Relaxed structures: Si2CGe

The amount of As in Si2CGe was varied, by putting it in place of one Ge atom (site 1 of 2) in cells of 32 and 16 atoms. In each cell the atoms and the lattice relaxed.

Si2CGe (Cm), relaxed in PBEsol (GPAW):
{"group": "Cm", "cell": {"a": 11.432, "b": 3.41, "c": 6.201, "beta": 99.58}, "sites": [["C", "2a", 0.2568, 0.5, 0.2792], ["C", "2a", 0.4947, 0, 0.4691], ["Ge", "2a", 0.0041, 0, 0.9942], ["Ge", "2a", 0.2455, 0, 0.7436], ["Si", "2a", 0.039, 0, 0.6252], ["Si", "2a", 0.0853, 0.5, 0.231], ["Si", "2a", 0.2999, 0.5, 0.9955], ["Si", "2a", 0.3248, 0, 0.4122]]}

As substituting for Ge (site 1 of 2) in Si2CGe (Cm), 12.5% As, relaxed in PBEsol (GPAW):
32
Lattice="-5.6848 -5.1357 0.0091 -4.644 1.7147 -6.1154 1.0397 -6.8436 -6.117" pbc="T T T"
Ge -6.677 -8.541 -10.652
Si -4.455 -5.133 -9.905
C -4.093 -6.843 -9
C -4.098 -3.426 -8.992
Si -7.903 -8.557 -8.617
Si -2.214 -6.843 -8.632
Si -7.903 -5.134 -8.624
C -7.28 -6.845 -7.819
C -1.579 -5.142 -7.817
C -7.299 -3.419 -7.807
Si -5.365 -10.222 -7.536
Si -5.374 -6.845 -7.54
Si -5.382 -3.418 -7.532
Si -2.369 -8.551 -6.085
Ge -4.707 -8.541 -6.071
As 0.972 -6.84 -6.117
Ge -4.713 -5.133 -6.089
Si -2.375 -5.13 -6.089
Si -8.037 -3.422 -6.06
Ge -4.699 -1.719 -6.077
Si -2.361 -1.72 -6.089
Ge -2.03 -6.839 -4.547
Ge -7.708 -5.148 -4.537
Ge -2.018 -3.428 -4.542
Si -5.472 -8.558 -3.805
Si -5.466 -5.127 -3.821
Si -5.475 -1.715 -3.817
C -5.138 -6.837 -2.863
C -5.135 -3.42 -2.861
Si -3.254 -3.42 -2.512
C -2.617 -1.7 -1.697
Si -0.717 -1.752 -1.426

As substituting for Ge (site 1 of 2) in Si2CGe (Cm), 25% As, relaxed in PBEsol (GPAW):
16
Lattice="-5.6645 1.7322 0.0216 0.0013 6.933 -0.0014 1.0527 -3.4651 -6.0801" pbc="T T T"
Si -2.33 -1.73 -6.002
Ge 0.999 0.004 -6.041
Si -2.325 1.731 -6.029
Ge -2.01 0.012 -4.513
Ge -2.014 3.456 -4.519
Si 0.224 -0.004 -3.792
Si 0.209 3.472 -3.764
C -5.115 3.461 -2.843
C -5.107 6.937 -2.848
Si -3.234 -0.002 -2.485
Si -3.229 3.468 -2.483
C -2.632 1.723 -1.668
C -2.61 5.209 -1.688
Si -0.723 1.783 -1.413
Si -0.713 5.15 -1.425
As -0.082 6.931 -0.027
